Rb4MgCo3F12 (Im-3m)

The starting structure is that of K4MgCu3F12 (Im-3m), with Cu replaced by Co, and K replaced by Rb.

Method
VASP relaxed the atoms and the lattice in PBE+U, with PBE PAW potentials (F, Mg, Co, Rb_sv), a 520 eV cutoff, Gaussian smearing of 0.05 eV, U = 3.32 eV on Co d and 4×4×4 k-points along the computed cell's own vectors. r2SCAN was run once at that geometry, with no U, from the same starting spins. The spins are collinear and spin–orbit coupling is left out, so no moment has an orbital part. An atom's moment is the part within a sphere round it, so the atoms' moments needn't add up to the cell's. In a test, such moments on V to Ni lay typically 0.2 to 0.4 μB from measured ordered moments. In a test, a search of spin orders like the one below ended with antiparallel spins for three in four known antiferromagnets, and with parallel ones for seven in eight ferromagnets.

Computing times, on virtual CPUs of a shared Intel Xeon server
Method | k-points | Work | Runs | Total CPU time
PBE+U (VASP) | 4×4×4 | 1 cell of 20 atoms, relaxed | 5 | 1.7 h
r2SCAN (VASP) | 4×4×4 | 1 cell of 20 atoms, fixed geometry | 1 | 4.5 h
A total includes any relaxation, mostly from another method's geometry, and further runs for band edges, spin states, other properties or references, whose cells and meshes can differ.

The PBE+U formation energy is against the pure elements, each relaxed by the same method but with no U on Co. It includes the fitted corrections of Wang et al. (2021) that the Materials Project uses: −0.462 eV for each F and −1.638 eV for each Co. In a test on known compounds, such values lay typically 0.05 eV per atom from measured enthalpies, and over 0.18 in one case of ten. It doesn't show whether the crystal is stable against other compounds.

Structure
The crystal is cubic (Im-3m). Its 20-atom cell in fractional coordinates:
a, b, c = 7.205, 7.205, 7.205 Å; α, β, γ = 109.47°, 109.47°, 109.47°
F 0.25 0.5 0.75
F 0.2456 0.2456 0
F 0 0.7544 0.7544
F 0 0.2456 0.2456
F 0.2456 0 0.2456
F 0.7544 0.7544 0
F 0.7544 0 0.7544
F 0.75 0.5 0.25
F 0.5 0.75 0.25
F 0.5 0.25 0.75
F 0.75 0.25 0.5
F 0.25 0.75 0.5
Mg 0 0 0
Co 0.5 0.5 0
Co 0 0.5 0.5
Co 0.5 0 0.5
Rb 0.5 0.5 0.5
Rb 0 0.5 0
Rb 0.5 0 0
Rb 0 0 0.5

Spin moments in μB, in the same order of atoms:
PBE+U: 0.06 0.02 0.02 0.02 −0.02 0.02 −0.02 0.06 0.00 0.00 0.00 0.00 0.00 2.79 2.79 −2.77 0.00 0.00 0.00 0.00
r2SCAN: 0.04 0.04 0.04 0.04 −0.03 0.04 −0.03 0.04 0.00 0.00 0.00 0.00 0.00 2.75 2.75 −2.72 0.00 0.00 0.00 0.00

Results
Property | Method and value
Net spin moment of the 20-atom cell | PBE+U gives 3.00 μB, r2SCAN gives 3.00 μB
Formation energy | PBE+U gives −2.846 eV/atom
Volume | PBE+U gives 14.40 Å³ per atom

In PBE+U the state given has antiparallel spins that don't cancel, and a gap at the computed k-points. Its spins started with sizes of 4 μB on Co. The crystal was first relaxed from a start with parallel spins, and one other pattern of signs was then tried at that geometry. That lay 22 meV per atom of Co below the first state, so it was relaxed in its turn and is the one given. The first had parallel spins, with a net moment of 9.00 μB for this cell. An order that wasn't tried may lie lower. The relaxation kept the symmetry of the atoms and their starting spins. Any distortions of under 0.02 Å were then averaged out.